Relaxed structures: Ta3NbW8

In Ta3NbW8, one Ta atom in 12 (next to 3 Nb and 5 W) was replaced by Mn or Zr. All runs used one cell of 48 atoms, in which the atoms and the lattice relaxed.

Ta3NbW8 (P3m1), relaxed in r2SCAN:
{"group": "P3m1", "cell": {"a": 4.536, "c": 11.083}, "sites": [["Nb", "1b", "1/3", "2/3", 0.9168], ["Ta", "1a", 0, 0, 0.3343], ["Ta", "1b", "1/3", "2/3", 0.6637], ["Ta", "1c", "2/3", "1/3", 0.002], ["W", "1a", 0, 0, 0.0844], ["W", "1a", 0, 0, 0.5826], ["W", "1a", 0, 0, 0.831], ["W", "1b", "1/3", "2/3", 0.1699], ["W", "1b", "1/3", "2/3", 0.4165], ["W", "1c", "2/3", "1/3", 0.2509], ["W", "1c", "2/3", "1/3", 0.499], ["W", "1c", "2/3", "1/3", 0.7489]]}

Ta3NbW8 (P3m1), relaxed in PBEsol:
{"group": "P3m1", "cell": {"a": 4.511, "c": 11.032}, "sites": [["Nb", "1b", "1/3", "2/3", 0.9168], ["Ta", "1a", 0, 0, 0.3343], ["Ta", "1b", "1/3", "2/3", 0.6641], ["Ta", "1c", "2/3", "1/3", 0.0017], ["W", "1a", 0, 0, 0.0844], ["W", "1a", 0, 0, 0.5825], ["W", "1a", 0, 0, 0.8314], ["W", "1b", "1/3", "2/3", 0.1695], ["W", "1b", "1/3", "2/3", 0.4165], ["W", "1c", "2/3", "1/3", 0.2509], ["W", "1c", "2/3", "1/3", 0.499], ["W", "1c", "2/3", "1/3", 0.7489]]}

Ta3NbW8 (P3m1), relaxed in HSE06:
{"group": "P3m1", "cell": {"a": 4.531, "c": 11.053}, "sites": [["Nb", "1b", "1/3", "2/3", 0.9168], ["Ta", "1a", 0, 0, 0.3343], ["Ta", "1b", "1/3", "2/3", 0.6638], ["Ta", "1c", "2/3", "1/3", 0.002], ["W", "1a", 0, 0, 0.0842], ["W", "1a", 0, 0, 0.5827], ["W", "1a", 0, 0, 0.831], ["W", "1b", "1/3", "2/3", 0.1699], ["W", "1b", "1/3", "2/3", 0.4164], ["W", "1c", "2/3", "1/3", 0.2508], ["W", "1c", "2/3", "1/3", 0.499], ["W", "1c", "2/3", "1/3", 0.7491]]}

Mn substituting for Ta (next to 3 Nb and 5 W) in Ta3NbW8 (P3m1), 1 in 12, relaxed in r2SCAN:
{"group": "P3m1", "cell": {"a": 9.045, "c": 11.07}, "sites": [["Mn", "1a", 0, 0, 0.9975], ["Nb", "1b", "1/3", "2/3", 0.0819], ["Nb", "3d", 0.3252, 0.1626, 0.0813], ["Ta", "1b", "1/3", "2/3", 0.3356], ["Ta", "1c", "2/3", "1/3", 0.6665], ["Ta", "3d", 0.1663, 0.3326, 0.6666], ["Ta", "3d", 0.3327, 0.1664, 0.3353], ["Ta", "3d", 0.5, 0, 0.998], ["W", "1a", 0, 0, 0.2469], ["W", "1a", 0, 0, 0.5013], ["W", "1a", 0, 0, 0.7546], ["W", "1b", "1/3", "2/3", 0.5835], ["W", "1b", "1/3", "2/3", 0.8302], ["W", "1c", "2/3", "1/3", 0.1684], ["W", "1c", "2/3", "1/3", 0.4175], ["W", "1c", "2/3", "1/3", 0.9176], ["W", "3d", 0.0006, 0.5003, 0.7502], ["W", "3d", 0.1639, 0.3278, 0.917], ["W", "3d", 0.1663, 0.3326, 0.417], ["W", "3d", 0.1664, 0.3328, 0.1679], ["W", "3d", 0.332, 0.166, 0.8313], ["W", "3d", 0.3326, 0.1663, 0.5842], ["W", "3d", 0.5, 0.0001, 0.5011], ["W", "3d", 0.5006, 0.0011, 0.2497]]}

Mn substituting for Ta (next to 3 Nb and 5 W) in Ta3NbW8 (P3m1), 1 in 12, relaxed in PBEsol:
{"group": "P3m1", "cell": {"a": 8.999, "c": 11.014}, "sites": [["Mn", "1a", 0, 0, 0.9978], ["Nb", "1b", "1/3", "2/3", 0.0819], ["Nb", "3d", 0.3257, 0.1628, 0.0814], ["Ta", "1b", "1/3", "2/3", 0.3354], ["Ta", "1c", "2/3", "1/3", 0.6665], ["Ta", "3d", 0.1663, 0.3326, 0.6667], ["Ta", "3d", 0.3326, 0.1663, 0.3349], ["Ta", "3d", 0.5, 0, 0.9983], ["W", "1a", 0, 0, 0.2471], ["W", "1a", 0, 0, 0.5013], ["W", "1a", 0, 0, 0.7543], ["W", "1b", "1/3", "2/3", 0.5836], ["W", "1b", "1/3", "2/3", 0.8306], ["W", "1c", "2/3", "1/3", 0.168], ["W", "1c", "2/3", "1/3", 0.4174], ["W", "1c", "2/3", "1/3", 0.9175], ["W", "3d", 0.0005, 0.5003, 0.7503], ["W", "3d", 0.164, 0.328, 0.917], ["W", "3d", 0.1663, 0.3326, 0.417], ["W", "3d", 0.1663, 0.3326, 0.1675], ["W", "3d", 0.332, 0.166, 0.8317], ["W", "3d", 0.3326, 0.1663, 0.5842], ["W", "3d", 0.5, 0.0001, 0.501], ["W", "3d", 0.5005, 0.001, 0.2497]]}

Mn substituting for Ta (next to 3 Nb and 5 W) in Ta3NbW8 (P3m1), 1 in 12, relaxed in HSE06:
{"group": "P3m1", "cell": {"a": 9.031, "c": 11.049}, "sites": [["Mn", "1a", 0, 0, 0.9976], ["Nb", "1b", "1/3", "2/3", 0.0817], ["Nb", "3d", 0.3242, 0.1621, 0.081], ["Ta", "1b", "1/3", "2/3", 0.3356], ["Ta", "1c", "2/3", "1/3", 0.6668], ["Ta", "3d", 0.1662, 0.3324, 0.6666], ["Ta", "3d", 0.3327, 0.1664, 0.3352], ["Ta", "3d", 0.5, 0, 0.998], ["W", "1a", 0, 0, 0.2461], ["W", "1a", 0, 0, 0.5011], ["W", "1a", 0, 0, 0.7553], ["W", "1b", "1/3", "2/3", 0.5836], ["W", "1b", "1/3", "2/3", 0.8299], ["W", "1c", "2/3", "1/3", 0.1686], ["W", "1c", "2/3", "1/3", 0.4175], ["W", "1c", "2/3", "1/3", 0.9181], ["W", "3d", 0.0006, 0.5003, 0.7503], ["W", "3d", 0.1637, 0.3274, 0.9173], ["W", "3d", 0.1663, 0.3325, 0.4169], ["W", "3d", 0.1666, 0.3333, 0.168], ["W", "3d", 0.3322, 0.1661, 0.8312], ["W", "3d", 0.3325, 0.1662, 0.5843], ["W", "3d", 0.5001, 0.0001, 0.501], ["W", "3d", 0.5006, 0.0013, 0.2495]]}

Zr substituting for Ta (next to 3 Nb and 5 W) in Ta3NbW8 (P3m1), 1 in 12, relaxed in r2SCAN:
{"group": "P3m1", "cell": {"a": 9.081, "c": 11.098}, "sites": [["Nb", "1b", "1/3", "2/3", 0.0839], ["Nb", "3d", 0.3353, 0.1677, 0.0837], ["Ta", "1b", "1/3", "2/3", 0.3366], ["Ta", "1c", "2/3", "1/3", 0.6654], ["Ta", "3d", 0.1668, 0.3336, 0.6654], ["Ta", "3d", 0.3334, 0.1667, 0.3364], ["Ta", "3d", 0.5001, 0.0001, 0.998], ["W", "1a", 0, 0, 0.2543], ["W", "1a", 0, 0, 0.5012], ["W", "1a", 0, 0, 0.7469], ["W", "1b", "1/3", "2/3", 0.5835], ["W", "1b", "1/3", "2/3", 0.8301], ["W", "1c", "2/3", "1/3", 0.1689], ["W", "1c", "2/3", "1/3", 0.4174], ["W", "1c", "2/3", "1/3", 0.915], ["W", "3d", 0, 0.5, 0.501], ["W", "3d", 0.0002, 0.5001, 0.2516], ["W", "3d", 0.1669, 0.3337, 0.4178], ["W", "3d", 0.1672, 0.3345, 0.1699], ["W", "3d", 0.1686, 0.3372, 0.9146], ["W", "3d", 0.3337, 0.1669, 0.5831], ["W", "3d", 0.334, 0.167, 0.8292], ["W", "3d", 0.5003, 0.0005, 0.7485], ["Zr", "1a", 0, 0, 0.9988]]}

Zr substituting for Ta (next to 3 Nb and 5 W) in Ta3NbW8 (P3m1), 1 in 12, relaxed in PBEsol:
{"group": "P3m1", "cell": {"a": 9.027, "c": 11.048}, "sites": [["Nb", "1b", "1/3", "2/3", 0.0838], ["Nb", "3d", 0.3351, 0.1676, 0.0837], ["Ta", "1b", "1/3", "2/3", 0.3362], ["Ta", "1c", "2/3", "1/3", 0.6654], ["Ta", "3d", 0.1668, 0.3335, 0.6655], ["Ta", "3d", 0.3335, 0.1667, 0.3361], ["Ta", "3d", 0.5001, 0.0001, 0.9983], ["W", "1a", 0, 0, 0.2539], ["W", "1a", 0, 0, 0.5011], ["W", "1a", 0, 0, 0.7472], ["W", "1b", "1/3", "2/3", 0.5834], ["W", "1b", "1/3", "2/3", 0.8305], ["W", "1c", "2/3", "1/3", 0.1685], ["W", "1c", "2/3", "1/3", 0.4174], ["W", "1c", "2/3", "1/3", 0.9151], ["W", "3d", 0, 0.5, 0.5009], ["W", "3d", 0.0002, 0.5001, 0.2516], ["W", "3d", 0.1669, 0.3337, 0.4178], ["W", "3d", 0.1672, 0.3345, 0.1695], ["W", "3d", 0.1683, 0.3366, 0.9148], ["W", "3d", 0.3337, 0.1668, 0.5831], ["W", "3d", 0.3341, 0.1671, 0.8296], ["W", "3d", 0.5002, 0.0004, 0.7485], ["Zr", "1a", 0, 0, 0.999]]}

Zr substituting for Ta (next to 3 Nb and 5 W) in Ta3NbW8 (P3m1), 1 in 12, relaxed in HSE06:
{"group": "P3m1", "cell": {"a": 9.069, "c": 11.071}, "sites": [["Nb", "1b", "1/3", "2/3", 0.0838], ["Nb", "3d", 0.3355, 0.1678, 0.0837], ["Ta", "1b", "1/3", "2/3", 0.3366], ["Ta", "1c", "2/3", "1/3", 0.6654], ["Ta", "3d", 0.1668, 0.3336, 0.6655], ["Ta", "3d", 0.3334, 0.1667, 0.3364], ["Ta", "3d", 0.5001, 0.0001, 0.998], ["W", "1a", 0, 0, 0.2541], ["W", "1a", 0, 0, 0.5012], ["W", "1a", 0, 0, 0.747], ["W", "1b", "1/3", "2/3", 0.5836], ["W", "1b", "1/3", "2/3", 0.8301], ["W", "1c", "2/3", "1/3", 0.169], ["W", "1c", "2/3", "1/3", 0.4172], ["W", "1c", "2/3", "1/3", 0.9153], ["W", "3d", 0, 0.5, 0.5009], ["W", "3d", 0.0003, 0.5002, 0.2514], ["W", "3d", 0.1669, 0.3337, 0.4177], ["W", "3d", 0.1671, 0.3342, 0.1699], ["W", "3d", 0.1686, 0.3373, 0.9149], ["W", "3d", 0.3337, 0.1669, 0.5831], ["W", "3d", 0.3338, 0.1669, 0.8292], ["W", "3d", 0.5003, 0.0006, 0.7486], ["Zr", "1a", 0, 0, 0.9988]]}
